Relaxed structures: Ta3W2

In Ta3W2, every Ta atom was replaced by Zr or Nb. Each began in the structure of Ta3W2, and the atoms and the lattice relaxed within its symmetry.

Ta3W2 (I4/mmm), relaxed in r2SCAN (our DFT code):
{"group": "I4/mmm", "cell": {"a": 3.239, "c": 16.227}, "sites": [["Ta", "2a", 0, 0, 0], ["Ta", "4e", 0, 0, 0.1962], ["W", "4e", 0, 0, 0.4001]]}

Ta3W2 (I4/mmm), relaxed in PBEsol (our DFT code):
{"group": "I4/mmm", "cell": {"a": 3.219, "c": 16.145}, "sites": [["Ta", "2a", 0, 0, 0], ["Ta", "4e", 0, 0, 0.1966], ["W", "4e", 0, 0, 0.4001]]}

Ta3W2 (I4/mmm), relaxed in BLYP (VASP):
{"group": "I4/mmm", "cell": {"a": 3.292, "c": 16.517}, "sites": [["Ta", "2a", 0, 0, 0], ["Ta", "4e", 0, 0, 0.1961], ["W", "4e", 0, 0, 0.4]]}

Ta3W2 (I4/mmm), relaxed in rMS-RPBEl (VASP):
{"group": "I4/mmm", "cell": {"a": 3.228, "c": 16.193}, "sites": [["Ta", "2a", 0, 0, 0], ["Ta", "4e", 0, 0, 0.1965], ["W", "4e", 0, 0, 0.4001]]}

Ta3W2 (I4/mmm), relaxed in r2SCAN+SOC (our DFT code):
{"group": "I4/mmm", "cell": {"a": 3.239, "c": 16.231}, "sites": [["Ta", "2a", 0, 0, 0], ["Ta", "4e", 0, 0, 0.1962], ["W", "4e", 0, 0, 0.4001]]}

Ta3W2 (I4/mmm), relaxed in HSE06 (our DFT code):
{"group": "I4/mmm", "cell": {"a": 3.241, "c": 16.238}, "sites": [["Ta", "2a", 0, 0, 0], ["Ta", "4e", 0, 0, 0.1956], ["W", "4e", 0, 0, 0.4001]]}

Zr3W2 (I4/mmm), relaxed in PBEsol (our DFT code):
{"group": "I4/mmm", "cell": {"a": 3.341, "c": 17.086}, "sites": [["W", "4e", 0, 0, 0.3999], ["Zr", "2a", 0, 0, 0], ["Zr", "4e", 0, 0, 0.1894]]}

Zr3W2 (I4/mmm), relaxed in BLYP (VASP):
{"group": "I4/mmm", "cell": {"a": 3.438, "c": 17.541}, "sites": [["W", "4e", 0, 0, 0.3993], ["Zr", "2a", 0, 0, 0], ["Zr", "4e", 0, 0, 0.1862]]}

Zr3W2 (I4/mmm), relaxed in rMS-RPBEl (VASP):
{"group": "I4/mmm", "cell": {"a": 3.371, "c": 17.303}, "sites": [["W", "4e", 0, 0, 0.4002], ["Zr", "2a", 0, 0, 0], ["Zr", "4e", 0, 0, 0.1875]]}

Zr3W2 (I4/mmm), relaxed in r2SCAN+SOC (our DFT code):
{"group": "I4/mmm", "cell": {"a": 3.39, "c": 17.253}, "sites": [["W", "4e", 0, 0, 0.3999], ["Zr", "2a", 0, 0, 0], ["Zr", "4e", 0, 0, 0.1874]]}

Zr3W2 (I4/mmm), relaxed in HSE06 (our DFT code):
{"group": "I4/mmm", "cell": {"a": 3.396, "c": 17.287}, "sites": [["W", "4e", 0, 0, 0.3995], ["Zr", "2a", 0, 0, 0], ["Zr", "4e", 0, 0, 0.1838]]}

Nb3W2 (I4/mmm), relaxed in PBEsol (our DFT code):
{"group": "I4/mmm", "cell": {"a": 3.215, "c": 16.118}, "sites": [["Nb", "2a", 0, 0, 0], ["Nb", "4e", 0, 0, 0.1973], ["W", "4e", 0, 0, 0.4]]}

Nb3W2 (I4/mmm), relaxed in BLYP (VASP):
{"group": "I4/mmm", "cell": {"a": 3.296, "c": 16.539}, "sites": [["Nb", "2a", 0, 0, 0], ["Nb", "4e", 0, 0, 0.1966], ["W", "4e", 0, 0, 0.4001]]}

Nb3W2 (I4/mmm), relaxed in rMS-RPBEl (VASP):
{"group": "I4/mmm", "cell": {"a": 3.229, "c": 16.204}, "sites": [["Nb", "2a", 0, 0, 0], ["Nb", "4e", 0, 0, 0.197], ["W", "4e", 0, 0, 0.4001]]}

Nb3W2 (I4/mmm), relaxed in r2SCAN+SOC (our DFT code):
{"group": "I4/mmm", "cell": {"a": 3.238, "c": 16.256}, "sites": [["Nb", "2a", 0, 0, 0], ["Nb", "4e", 0, 0, 0.1969], ["W", "4e", 0, 0, 0.4002]]}

Nb3W2 (I4/mmm), relaxed in HSE06 (our DFT code):
{"group": "I4/mmm", "cell": {"a": 3.231, "c": 16.159}, "sites": [["Nb", "2a", 0, 0, 0], ["Nb", "4e", 0, 0, 0.1966], ["W", "4e", 0, 0, 0.3998]]}

Zr3W2 (I4/mmm), held on the lattice of Ta3W2, relaxed in r2SCAN (our DFT code):
{"group": "I4/mmm", "cell": {"a": 3.239, "c": 16.227}, "sites": [["W", "4e", 0, 0, 0.3992], ["Zr", "2a", 0, 0, 0], ["Zr", "4e", 0, 0, 0.1936]]}

Zr3W2 (I4/mmm), held on the lattice of Ta3W2, relaxed in PBEsol (our DFT code):
{"group": "I4/mmm", "cell": {"a": 3.219, "c": 16.144}, "sites": [["W", "4e", 0, 0, 0.3998], ["Zr", "2a", 0, 0, 0], ["Zr", "4e", 0, 0, 0.1943]]}

Zr3W2 (I4/mmm), held on the lattice of Ta3W2, relaxed in BLYP (VASP):
{"group": "I4/mmm", "cell": {"a": 3.292, "c": 16.517}, "sites": [["W", "4e", 0, 0, 0.3989], ["Zr", "2a", 0, 0, 0], ["Zr", "4e", 0, 0, 0.1928]]}

Zr3W2 (I4/mmm), held on the lattice of Ta3W2, relaxed in rMS-RPBEl (VASP):
{"group": "I4/mmm", "cell": {"a": 3.228, "c": 16.196}, "sites": [["W", "4e", 0, 0, 0.3996], ["Zr", "2a", 0, 0, 0], ["Zr", "4e", 0, 0, 0.194]]}

Zr3W2 (I4/mmm), held on the lattice of Ta3W2, relaxed in r2SCAN+SOC (our DFT code):
{"group": "I4/mmm", "cell": {"a": 3.239, "c": 16.233}, "sites": [["W", "4e", 0, 0, 0.3994], ["Zr", "2a", 0, 0, 0], ["Zr", "4e", 0, 0, 0.1939]]}

Zr3W2 (I4/mmm), held on the lattice of Ta3W2, relaxed in HSE06 (our DFT code):
{"group": "I4/mmm", "cell": {"a": 3.241, "c": 16.237}, "sites": [["W", "4e", 0, 0, 0.3981], ["Zr", "2a", 0, 0, 0], ["Zr", "4e", 0, 0, 0.1919]]}
